Relaxed structures from a DFT study of V on Sn's site in SnO2 (P42/mnm)

They can include metastable forms, forms that only their symmetry keeps from distorting, and reference structures, such as a clean host or a free molecule. Many lattices were held, and may come from another functional.

A supercell with the defect (48 O, 23 Sn and 1 V atoms, charge +1), relaxed in r2SCAN:
72
Lattice="9.5296 0 0 0 9.5296 0 0 0 9.6208" pbc="T T T"
V 0 0.001 0
Sn 4.765 0 0
O 1.378 1.377 0
O 6.204 1.471 0
O 3.286 3.286 0
O 8.059 3.326 0
Sn 0 4.765 0
Sn 4.765 4.765 0
O 1.471 6.204 0
O 6.244 6.244 0
O 3.326 8.058 0
O 8.152 8.152 0
O 8.651 0.879 1.441
O 0.878 8.651 1.443
O 3.823 0.913 1.599
Sn 2.367 2.367 1.596
Sn 7.146 2.384 1.588
O 0.913 3.822 1.599
O 5.688 3.841 1.602
O 3.841 5.688 1.602
O 8.616 5.707 1.599
Sn 2.383 7.146 1.588
Sn 7.163 7.162 1.596
O 5.707 8.616 1.599
Sn 0 0 3.187
Sn 4.765 0 3.203
O 1.44 1.44 3.193
O 6.257 1.432 3.191
O 3.297 3.297 3.201
O 8.097 3.273 3.191
Sn 0 4.764 3.203
Sn 4.765 4.765 3.206
O 6.233 6.232 3.2
O 1.433 6.255 3.191
O 3.274 8.096 3.191
O 8.09 8.09 3.193
O 3.844 0.929 4.811
O 8.611 0.919 4.811
Sn 2.382 2.382 4.811
Sn 7.154 2.376 4.811
O 0.93 3.844 4.811
O 5.695 3.835 4.81
O 3.835 5.695 4.811
O 8.6 5.685 4.811
Sn 7.147 7.147 4.811
Sn 2.376 7.153 4.81
O 0.919 8.61 4.81
O 5.685 8.6 4.811
Sn 0.001 -0.001 6.434
Sn 4.765 0 6.418
O 1.44 1.439 6.428
O 6.256 1.433 6.43
O 3.297 3.297 6.42
O 8.096 3.274 6.43
Sn 0 4.764 6.418
Sn 4.765 4.765 6.415
O 6.232 6.232 6.421
O 1.432 6.256 6.43
O 3.273 8.097 6.43
O 8.09 8.09 6.428
O 3.823 0.913 8.022
Sn 2.367 2.367 8.025
Sn 7.146 2.383 8.033
O 0.913 3.822 8.022
O 5.688 3.841 8.019
O 3.841 5.688 8.019
O 8.616 5.706 8.022
Sn 2.383 7.146 8.033
Sn 7.163 7.162 8.026
O 5.707 8.616 8.022
O 8.652 0.878 8.179
O 0.879 8.651 8.18

A supercell with the defect (128 O, 63 Sn and 1 V atoms, charge +1), relaxed in r2SCAN:
192
Lattice="-9.5296 -9.5296 0 9.5296 -9.5296 0 0 -9.5296 12.8278" pbc="T T T"
O -1.468 -15.735 0
Sn -0.002 -14.285 0
O -3.307 -12.837 0
O 1.461 -12.84 0
O -6.206 -10.997 0
O -1.458 -10.987 0
O 3.31 -10.99 0
Sn -4.755 -9.532 0
Sn 0 -9.53 0
Sn 4.755 -9.527 0
O -8.153 -8.153 0
O -3.31 -8.069 0
O 1.458 -8.072 0
O 6.206 -8.062 0
O -6.243 -6.243 0
O -1.461 -6.219 0
O 3.307 -6.222 0
Sn -4.765 -4.765 0
Sn 0.002 -4.774 0
Sn 4.765 -4.765 0
O -3.286 -3.286 0
O 1.468 -3.324 0
O -1.377 -1.376 0
V 0 0 0
O -0.88 -18.18 1.436
O -8.65 -10.409 1.435
Sn -2.385 -16.673 1.586
Sn 2.368 -16.691 1.594
O -3.839 -15.22 1.605
O 0.915 -15.238 1.592
O -5.69 -13.369 1.605
O -0.923 -13.371 1.607
O 3.842 -13.371 1.598
Sn -7.144 -11.915 1.586
Sn -2.382 -11.911 1.605
Sn 2.381 -11.91 1.604
Sn 7.162 -11.897 1.594
O -3.842 -10.453 1.607
O 0.925 -10.455 1.606
O 5.709 -10.445 1.592
O -5.708 -8.615 1.592
O -0.925 -8.604 1.606
O 3.842 -8.606 1.607
Sn -2.381 -7.149 1.604
Sn 2.382 -7.148 1.605
O -3.842 -5.688 1.598
O 0.923 -5.689 1.607
O -0.915 -3.821 1.592
Sn 0 -19.059 3.174
O -3.27 -17.629 3.185
O 1.439 -17.62 3.182
O -1.43 -15.789 3.185
O 3.297 -15.762 3.197
Sn -4.765 -14.294 3.205
Sn 0.004 -14.298 3.204
Sn 4.765 -14.294 3.206
O -8.099 -12.8 3.185
O -3.307 -12.838 3.206
O 1.462 -12.843 3.206
O 6.233 -12.826 3.197
O -6.26 -10.959 3.185
O -1.458 -10.987 3.21
O 3.314 -10.991 3.206
O 8.09 -10.969 3.182
Sn -4.768 -9.526 3.204
Sn 0 -9.529 3.212
Sn 4.768 -9.533 3.204
O -3.314 -8.068 3.206
O 1.458 -8.072 3.21
O -1.462 -6.216 3.206
O 3.308 -6.221 3.206
Sn -0.004 -4.761 3.204
O 0.921 -19.981 4.783
O -0.921 -18.138 4.783
O 3.832 -18.136 4.806
Sn -2.379 -16.68 4.804
Sn 2.382 -16.677 4.808
O -3.836 -15.224 4.804
O 0.923 -15.227 4.806
O 5.689 -15.219 4.809
O -5.694 -13.365 4.804
O -0.929 -13.379 4.806
O 3.841 -13.37 4.809
O 8.606 -13.361 4.806
Sn -7.151 -11.908 4.804
Sn -2.383 -11.912 4.81
Sn 2.382 -11.912 4.813
Sn 7.147 -11.912 4.808
O -3.85 -10.459 4.807
O 0.925 -10.455 4.819
O 5.698 -10.453 4.806
O -0.925 -8.604 4.819
O 3.85 -8.6 4.806
Sn -2.382 -7.147 4.812
Sn 2.383 -7.147 4.81
O 0.929 -5.68 4.806
O 1.455 -22.364 6.409
O -1.457 -20.516 6.408
O 3.304 -20.513 6.409
Sn 0 -19.059 6.401
O -3.304 -17.605 6.409
O 1.457 -17.602 6.408
O -6.222 -15.751 6.414
O -1.455 -15.755 6.409
O 3.307 -15.751 6.414
Sn -4.765 -14.294 6.411
Sn 0 -14.294 6.414
Sn 4.765 -14.294 6.417
O -3.307 -12.838 6.414
O 1.455 -12.834 6.418
O 6.222 -12.838 6.414
O -1.457 -10.986 6.42
O 3.304 -10.984 6.418
Sn -4.765 -9.53 6.414
Sn 0 -9.529 6.427
Sn 4.765 -9.53 6.414
O -3.304 -8.075 6.418
O 1.457 -8.073 6.42
O -1.455 -6.225 6.419
Sn 0 -4.765 6.414
O -0.929 -22.909 8.021
Sn -2.383 -21.442 8.017
Sn 2.382 -21.441 8.015
O -3.85 -19.989 8.021
O 0.925 -19.985 8.009
O -5.698 -18.136 8.022
O -0.925 -18.134 8.009
O 3.85 -18.13 8.021
Sn -7.147 -16.676 8.019
Sn -2.382 -16.677 8.015
Sn 2.383 -16.676 8.017
Sn 7.151 -16.68 8.024
O -8.606 -15.227 8.022
O -3.841 -15.219 8.019
O 0.929 -15.209 8.021
O 5.694 -15.224 8.024
O -5.689 -13.37 8.019
O -0.923 -13.361 8.022
O 3.836 -13.365 8.024
Sn -2.382 -11.912 8.019
Sn 2.379 -11.908 8.024
O -3.832 -10.453 8.022
O 0.921 -10.451 8.045
O -0.921 -8.608 8.045
Sn 0.004 -23.827 9.624
O -3.308 -22.367 9.621
O 1.462 -22.373 9.622
O -1.458 -20.516 9.618
O 3.314 -20.521 9.622
Sn -4.768 -19.055 9.624
Sn 0 -19.059 9.616
Sn 4.768 -19.063 9.624
O -8.09 -17.62 9.646
O -3.314 -17.597 9.621
O 1.458 -17.602 9.618
O 6.26 -17.629 9.643
O -6.233 -15.762 9.631
O 3.307 -15.751 9.622
O 8.099 -15.789 9.643
O -1.462 -15.745 9.621
Sn -4.765 -14.294 9.622
Sn -0.004 -14.291 9.624
Sn 4.765 -14.294 9.623
O -3.297 -12.826 9.631
O 1.43 -12.8 9.643
O -1.439 -10.968 9.646
O 3.27 -10.96 9.643
Sn 0 -9.53 9.654
O 0.915 -24.768 11.236
O -0.923 -22.9 11.221
O 3.842 -22.901 11.229
Sn -2.382 -21.441 11.223
Sn 2.381 -21.44 11.224
O -3.842 -19.983 11.221
O 0.925 -19.984 11.222
O 5.708 -19.974 11.235
O -5.708 -18.144 11.236
O -0.925 -18.134 11.222
O 3.842 -18.135 11.221
Sn -7.162 -16.692 11.234
Sn -2.381 -16.678 11.224
Sn 2.382 -16.677 11.223
Sn 7.144 -16.673 11.241
O -3.842 -15.217 11.229
O 0.923 -15.218 11.221
O 5.69 -15.22 11.223
O -0.915 -13.35 11.235
O 3.839 -13.369 11.223
Sn -2.368 -11.897 11.234
Sn 2.385 -11.915 11.241
O 8.65 -18.179 11.393
O 0.88 -10.409 11.392

A supercell with the defect (48 O, 23 Sn and 1 V atoms, charge +1), relaxed in HSE06:
72
Lattice="9.5124 0 0 0 9.5124 0 0 0 9.5805" pbc="T T T"
Sn 4.756 0 0
V 9.511 0.001 0
O 1.372 1.372 0
O 6.195 1.469 0
O 3.276 3.276 0
O 8.044 3.318 0
Sn 0 4.756 0
Sn 4.756 4.757 0
O 1.469 6.195 0
O 6.236 6.237 0
O 3.318 8.044 0
O 8.14 8.141 0
O 8.64 0.873 1.427
O 0.872 8.64 1.43
O 3.817 0.911 1.592
Sn 2.361 2.361 1.589
Sn 7.132 2.381 1.581
O 0.911 3.817 1.592
O 5.676 3.836 1.594
O 3.836 5.676 1.594
O 8.601 5.696 1.592
Sn 2.38 7.133 1.581
Sn 7.151 7.152 1.589
O 5.695 8.602 1.592
Sn 0.001 -0.001 3.174
Sn 4.756 0 3.189
O 1.436 1.437 3.18
O 6.247 1.431 3.177
O 3.29 3.29 3.187
O 8.081 3.265 3.177
Sn 0 4.756 3.189
Sn 4.756 4.756 3.192
O 1.432 6.246 3.177
O 6.223 6.223 3.187
O 3.266 8.08 3.177
O 8.076 8.077 3.18
O 3.838 0.927 4.79
O 8.596 0.917 4.791
Sn 2.378 2.378 4.79
Sn 7.141 2.371 4.79
O 0.926 3.838 4.79
O 5.684 3.829 4.79
O 3.829 5.684 4.79
O 8.586 5.674 4.79
Sn 2.372 7.14 4.79
Sn 7.134 7.134 4.79
O 0.917 8.595 4.79
O 5.674 8.586 4.79
Sn 0.001 -0.001 6.407
Sn 4.756 0 6.391
O 1.437 1.436 6.401
O 6.246 1.432 6.404
O 3.29 3.29 6.393
O 8.081 3.266 6.404
Sn 0 4.756 6.391
Sn 4.756 4.756 6.388
O 1.431 6.247 6.404
O 6.223 6.223 6.394
O 3.266 8.081 6.404
O 8.076 8.076 6.401
O 3.817 0.911 7.988
Sn 2.361 2.361 7.991
Sn 7.132 2.38 8
O 0.911 3.817 7.988
O 5.676 3.836 7.986
O 3.836 5.677 7.986
O 8.601 5.695 7.988
Sn 2.38 7.133 8
Sn 7.152 7.151 7.991
O 5.696 8.602 7.988
O 8.64 0.872 8.152
O 0.873 8.64 8.153

A supercell with the defect (48 O, 23 Sn and 1 V atoms, charge +1), relaxed in PBEsol:
72
Lattice="9.5435 0 0 0 9.5435 0 0 0 9.6478" pbc="T T T"
V 0 0 0
Sn 4.772 0 0
O 1.381 1.381 0
O 6.212 1.478 0
O 3.29 3.29 0
O 8.066 3.332 0
Sn 0 4.772 0
Sn 4.772 4.772 0
O 1.478 6.212 0
O 6.254 6.254 0
O 3.332 8.066 0
O 8.163 8.163 0
O 8.667 0.877 1.434
O 0.876 8.667 1.438
O 3.829 0.911 1.603
Sn 2.369 2.369 1.597
Sn 7.158 2.386 1.593
O 0.911 3.829 1.603
O 5.695 3.849 1.607
O 3.849 5.695 1.607
O 8.632 5.715 1.603
Sn 2.385 7.158 1.593
Sn 7.175 7.175 1.597
O 5.714 8.632 1.603
Sn 0 0 3.194
Sn 4.772 0 3.211
O 1.442 1.443 3.2
O 6.27 1.433 3.2
O 3.299 3.298 3.208
O 8.11 3.273 3.2
Sn 0 4.772 3.211
Sn 4.772 4.772 3.214
O 6.245 6.245 3.208
O 1.435 6.268 3.2
O 3.275 8.108 3.2
O 8.101 8.102 3.2
O 3.852 0.93 4.824
O 8.625 0.918 4.825
Sn 2.386 2.386 4.824
Sn 7.165 2.379 4.824
O 5.701 3.842 4.824
O 0.93 3.852 4.824
O 3.842 5.701 4.824
O 8.614 5.691 4.824
Sn 2.379 7.165 4.824
Sn 7.158 7.158 4.824
O 0.919 8.625 4.823
O 5.691 8.614 4.824
Sn 4.772 0 6.436
O 1.443 1.442 6.448
O 6.268 1.435 6.448
O 3.298 3.299 6.44
O 8.108 3.275 6.448
Sn 0 4.772 6.436
Sn 4.772 4.771 6.433
O 6.245 6.245 6.44
O 1.433 6.27 6.448
O 3.273 8.11 6.448
O 8.102 8.101 6.448
Sn 0 0 6.453
O 3.829 0.911 8.045
O 0.911 3.829 8.045
O 5.695 3.849 8.041
O 3.848 5.695 8.041
O 8.632 5.714 8.045
O 5.715 8.632 8.045
Sn 2.369 2.369 8.051
Sn 7.158 2.386 8.055
Sn 2.386 7.158 8.055
Sn 7.175 7.175 8.051
O 8.667 0.876 8.21
O 0.877 8.667 8.213
